Relaxed structures: TiAu4

The amount of Hf in TiAu4 was varied, by putting it in place of one Au atom in cells of 30, 20 and 5 atoms. In each cell the atoms and the lattice relaxed.

TiAu4 (I4/m), relaxed in r2SCAN+SOC:
{"group": "I4/m", "cell": {"a": 6.512, "c": 3.965}, "sites": [["Au", "8h", 0.1054, 0.7067, 0.5], ["Ti", "2a", 0, 0, 0]]}

Hf substituting for Au in TiAu4 (I4/m), 4.17% Hf, relaxed in r2SCAN:
30
Lattice="3.2503 -3.2483 -6.0269 3.2503 -3.2483 6.0269 -6.5652 -6.5609 0" pbc="T T T"
Au -2.595 -7.914 -4.04
Ti 0.016 -6.488 -3.972
Au 2.556 -5.168 -4.001
Ti -3.31 -9.81 -2.02
Au -0.71 -8.419 -1.976
Au -4.633 -7.243 -2.013
Au 1.875 -7.197 -1.957
Au -1.975 -5.806 -2.031
Au 4.576 -5.818 -2.029
Au 0.652 -4.587 -1.99
Au -1.394 -10.488 0
Au 1.406 -9.214 0
Au -2.624 -7.903 0
Au 3.904 -7.849 0
Ti -0.082 -6.474 0
Ti 6.364 -6.549 0
Hf -3.946 -5.358 0
Au 2.56 -5.152 0
Au -1.416 -3.937 0
Au 1.322 -2.566 0
Ti -3.31 -9.81 2.02
Au -0.71 -8.419 1.976
Au -4.633 -7.243 2.013
Au 1.875 -7.197 1.957
Au -1.975 -5.806 2.031
Au 4.576 -5.818 2.029
Au 0.652 -4.587 1.99
Au -2.595 -7.914 4.04
Ti 0.016 -6.488 3.972
Au 2.556 -5.168 4.001

Hf substituting for Au in TiAu4 (I4/m), 4.17% Hf, relaxed in PBEsol:
30
Lattice="3.2189 -3.2173 -5.9969 3.2189 -3.2173 5.9969 -6.4862 -6.4828 0" pbc="T T T"
Au -2.566 -7.817 -4.014
Ti 0.014 -6.419 -3.961
Au 2.533 -5.12 -3.985
Ti -3.264 -9.7 -2.009
Au -0.689 -8.342 -1.977
Au -4.574 -7.155 -2.001
Au 1.873 -7.119 -1.961
Au -1.939 -5.757 -2.015
Au 4.525 -5.763 -2.016
Au 0.653 -4.533 -1.978
Au -1.357 -10.375 0
Au 1.371 -9.095 0
Au -2.581 -7.813 0
Au 3.865 -7.769 0
Ti 6.312 -6.481 0
Ti -0.058 -6.418 0
Hf -3.895 -5.28 0
Au 2.539 -5.106 0
Au -1.387 -3.898 0
Au 1.308 -2.536 0
Ti -3.264 -9.7 2.009
Au -0.689 -8.342 1.977
Au -4.574 -7.155 2.001
Au 1.873 -7.119 1.961
Au -1.939 -5.757 2.015
Au 4.525 -5.763 2.016
Au 0.653 -4.533 1.978
Au -2.566 -7.817 4.014
Ti 0.014 -6.419 3.961
Au 2.533 -5.12 3.985

Hf substituting for Au in TiAu4 (I4/m), 4.17% Hf, relaxed in r2SCAN+SOC:
30
Lattice="3.2384 -3.236 -6.0182 3.2384 -3.236 6.0182 -6.5423 -6.5373 0" pbc="T T T"
Au -2.586 -7.885 -4.033
Ti 0.012 -6.459 -3.966
Au 2.545 -5.15 -3.996
Ti -3.297 -9.775 -2.016
Au -0.708 -8.391 -1.977
Au -4.618 -7.217 -2.007
Au 1.868 -7.168 -1.957
Au -1.967 -5.786 -2.028
Au 4.558 -5.796 -2.027
Au 0.65 -4.567 -1.985
Au -1.385 -10.452 0
Au 1.39 -9.175 0
Au -2.612 -7.875 0
Au 3.886 -7.821 0
Ti -0.077 -6.453 0
Ti 6.338 -6.527 0
Hf -3.93 -5.336 0
Au 2.553 -5.134 0
Au -1.414 -3.926 0
Au 1.318 -2.556 0
Ti -3.297 -9.775 2.016
Au -0.708 -8.391 1.977
Au -4.618 -7.217 2.007
Au 1.868 -7.168 1.957
Au -1.967 -5.786 2.028
Au 4.558 -5.796 2.027
Au 0.65 -4.567 1.985
Au -2.586 -7.885 4.033
Ti 0.012 -6.459 3.966
Au 2.545 -5.15 3.996

Hf substituting for Au in TiAu4 (I4/m), 4.17% Hf, relaxed in HISS:
30
Lattice="3.2593 -3.2497 -6.0212 3.2593 -3.2497 6.0212 -6.5214 -6.502 0" pbc="T T T"
Au -2.568 -7.863 -4.007
Ti 0.042 -6.466 -3.98
Au 2.585 -5.158 -3.991
Au -4.579 -7.184 -2.058
Au -0.671 -8.391 -1.97
Au -1.925 -5.782 -2.022
Au 4.573 -5.831 -2.014
Au 0.676 -4.562 -1.998
Ti 3.256 -3.246 -2.029
Au 1.892 -7.172 -1.947
Au -1.352 -10.428 0
Au 1.411 -9.19 0
Au 3.928 -7.87 0
Au -2.582 -7.837 0
Ti 6.429 -6.523 0
Ti -0.046 -6.434 0
Hf -3.935 -5.326 0
Au 2.572 -5.143 0
Au -1.346 -3.911 0
Au 1.356 -2.546 0
Au 1.892 -7.172 1.947
Au -0.671 -8.391 1.97
Au -1.925 -5.782 2.022
Au 4.573 -5.831 2.014
Au 0.676 -4.562 1.998
Ti 3.256 -3.246 2.029
Au -4.579 -7.184 2.058
Au -2.568 -7.863 4.007
Ti 0.042 -6.466 3.98
Au 2.585 -5.158 3.991

Hf substituting for Au in TiAu4 (I4/m), 4.17% Hf, relaxed in HSE06:
30
Lattice="3.2461 -3.2483 -6.0309 3.2461 -3.2483 6.0309 -6.5405 -6.5449 0" pbc="T T T"
Au -2.581 -7.894 -4.012
Ti 0.024 -6.485 -3.973
Au 2.56 -5.163 -4.004
Au -0.695 -8.408 -1.968
Au -4.609 -7.229 -2.047
Au 1.879 -7.188 -1.954
Au -1.958 -5.789 -2.024
Au 4.561 -5.827 -2.023
Au 0.658 -4.581 -1.996
Ti 3.248 -3.249 -2.024
Au -1.373 -10.473 0
Au 1.405 -9.217 0
Au -2.614 -7.885 0
Au 3.9 -7.867 0
Ti -0.071 -6.459 0
Ti 6.368 -6.533 0
Hf -3.961 -5.365 0
Au 2.559 -5.147 0
Au -1.39 -3.928 0
Au 1.333 -2.554 0
Au -0.695 -8.408 1.968
Au -4.609 -7.229 2.047
Au 1.879 -7.188 1.954
Au -1.958 -5.789 2.024
Au 4.561 -5.827 2.023
Au 0.658 -4.581 1.996
Ti 3.248 -3.249 2.024
Au -2.581 -7.894 4.012
Ti 0.024 -6.485 3.973
Au 2.56 -5.163 4.004

Hf substituting for Au in TiAu4 (I4/m), 6.25% Hf, relaxed in r2SCAN:
20
Lattice="0.0459 6.5515 -4.0198 0.0459 6.5515 4.0198 6.5408 0.0456 -4.0198" pbc="T T T"
Au 5.897 4.674 -5.988
Au 4.665 7.325 -6.021
Au 5.253 2.627 -4.02
Au 3.992 5.263 -4.02
Ti 6.557 6.657 -4.02
Hf 2.683 7.784 -4.02
Au 5.19 9.217 -4.02
Ti 6.553 13.053 -4.02
Ti 3.316 3.367 -2.087
Au 5.897 4.674 -2.051
Au 1.935 5.862 -2.008
Au 4.665 7.325 -2.019
Au 0.768 8.452 -2.036
Ti 3.361 9.919 -1.933
Au 1.479 3.879 0
Au 3.975 5.256 0
Au 2.663 7.94 0
Au 1.359 10.498 0
Au 1.935 5.862 2.008
Au 0.768 8.452 2.036

Hf substituting for Au in TiAu4 (I4/m), 6.25% Hf, relaxed in PBEsol:
20
Lattice="0.0317 6.4728 -4.0094 0.0317 6.4728 4.0094 6.4622 0.0314 -4.0094" pbc="T T T"
Au 5.819 4.596 -5.981
Au 4.589 7.206 -6.009
Au 5.192 2.577 -4.009
Au 3.936 5.184 -4.009
Ti 6.469 6.552 -4.009
Hf 2.628 7.698 -4.009
Au 5.117 9.079 -4.009
Ti 6.456 12.896 -4.009
Ti 3.264 3.315 -2.073
Au 5.819 4.596 -2.037
Au 1.911 5.802 -2
Au 4.589 7.206 -2.01
Au 0.735 8.366 -2.015
Ti 3.296 9.788 -1.936
Au 1.425 3.845 0
Au 3.915 5.176 0
Au 2.617 7.836 0
Au 1.329 10.386 0
Au 1.911 5.802 2
Au 0.735 8.366 2.015

Hf substituting for Au in TiAu4 (I4/m), 6.25% Hf, relaxed in r2SCAN+SOC:
20
Lattice="0.047 6.5252 -4.0172 0.047 6.5252 4.0172 6.516 0.0467 -4.0172" pbc="T T T"
Au 5.874 4.654 -5.987
Au 4.65 7.295 -6.016
Au 5.239 2.613 -4.017
Au 3.98 5.242 -4.017
Ti 6.537 6.628 -4.017
Hf 2.672 7.756 -4.017
Au 5.173 9.177 -4.017
Ti 6.523 13.001 -4.017
Ti 3.304 3.355 -2.088
Au 5.874 4.654 -2.048
Au 1.928 5.84 -2.01
Au 4.65 7.295 -2.018
Au 0.77 8.422 -2.032
Ti 3.351 9.88 -1.93
Au 1.469 3.87 0
Au 3.959 5.232 0
Au 2.657 7.905 0
Au 1.356 10.458 0
Au 1.928 5.84 2.01
Au 0.77 8.422 2.032

Hf substituting for Au in TiAu4 (I4/m), 6.25% Hf, relaxed in HISS:
20
Lattice="-0.0274 6.4826 -4.0806 -0.0274 6.4826 4.0806 6.4751 -0.0277 -4.0806" pbc="T T T"
Au 5.799 4.558 -6.077
Au 4.516 7.154 -6.1
Au 5.18 2.528 -4.081
Au 3.893 5.151 -4.081
Ti 6.425 6.51 -4.081
Hf 2.524 7.689 -4.081
Au 5.081 9.028 -4.081
Ti 3.231 3.276 -2.116
Au 5.799 4.558 -2.084
Au 4.516 7.154 -2.062
Au 1.889 5.811 -1.975
Au 0.652 8.387 -2.004
Ti 3.203 9.759 -1.965
Au 1.345 3.819 0
Au 3.881 5.073 0
Ti 6.398 6.417 0
Au 2.554 7.833 0
Au 1.248 10.441 0
Au 1.889 5.811 1.975
Au 0.652 8.387 2.004

Hf substituting for Au in TiAu4 (I4/m), 6.25% Hf, relaxed in HSE06:
20
Lattice="0.0245 6.517 -4.0999 0.0245 6.517 4.0999 6.4314 0.0247 -4.0999" pbc="T T T"
Au 5.789 4.639 -6.114
Au 4.54 7.266 -6.121
Au 5.189 2.584 -4.1
Au 3.918 5.198 -4.1
Ti 6.429 6.6 -4.1
Hf 2.539 7.69 -4.1
Au 5.072 9.127 -4.1
Ti 3.25 3.325 -2.131
Au 5.789 4.639 -2.086
Au 4.54 7.266 -2.079
Au 1.916 5.838 -1.99
Au 0.734 8.438 -2.016
Ti 3.275 9.842 -1.969
Au 1.418 3.825 0
Au 3.891 5.168 0
Ti 6.359 6.478 0
Au 2.614 7.905 0
Au 1.323 10.505 0
Au 1.916 5.838 1.99
Au 0.734 8.438 2.016

Hf substituting for Au in TiAu4 (I4/m), 25% Hf, relaxed in r2SCAN:
5
Lattice="0 0 3.3983 4.2267 3.8543 -1.6992 -3.4799 3.0988 1.6992" pbc="T T T"
Ti 0.037 0.103 0
Au 2.04 4.304 0
Au 1.004 2.157 1.699
Hf -0.246 4.739 1.699
Au -1.342 2.603 3.398

Hf substituting for Au in TiAu4 (I4/m), 25% Hf, relaxed in PBEsol:
5
Lattice="0 0 3.3745 4.1762 3.8005 -1.6872 -3.467 3.0871 1.6872" pbc="T T T"
Ti 0.041 0.105 0
Au 2.001 4.252 0
Au 0.981 2.137 1.687
Hf -0.265 4.702 1.687
Au -1.34 2.579 3.374

Hf substituting for Au in TiAu4 (I4/m), 25% Hf, relaxed in r2SCAN+SOC:
5
Lattice="0 0 3.4391 4.152 3.8253 -1.7195 -3.4393 3.0984 1.7195" pbc="T T T"
Ti 0.035 0.114 0
Au 1.998 4.282 0
Au 0.992 2.153 1.72
Hf -0.258 4.71 1.72
Au -1.342 2.588 3.439

Hf substituting for Au in TiAu4 (I4/m), 25% Hf, relaxed in HISS:
5
Lattice="0 0 3.3532 4.2352 3.8581 -1.6766 -3.4995 3.1158 1.6766" pbc="T T T"
Ti 0.024 0.079 0
Au 2.079 4.314 0
Au 0.985 2.165 1.677
Hf -0.256 4.759 1.677
Au -1.36 2.63 3.353

Hf substituting for Au in TiAu4 (I4/m), 25% Hf, relaxed in HSE06:
5
Lattice="0 0 3.3546 4.2676 3.8659 -1.6773 -3.5112 3.1056 1.6773" pbc="T T T"
Ti 0.032 0.09 0
Au 2.08 4.314 0
Au 0.998 2.161 1.677
Hf -0.243 4.761 1.677
Au -1.354 2.618 3.355
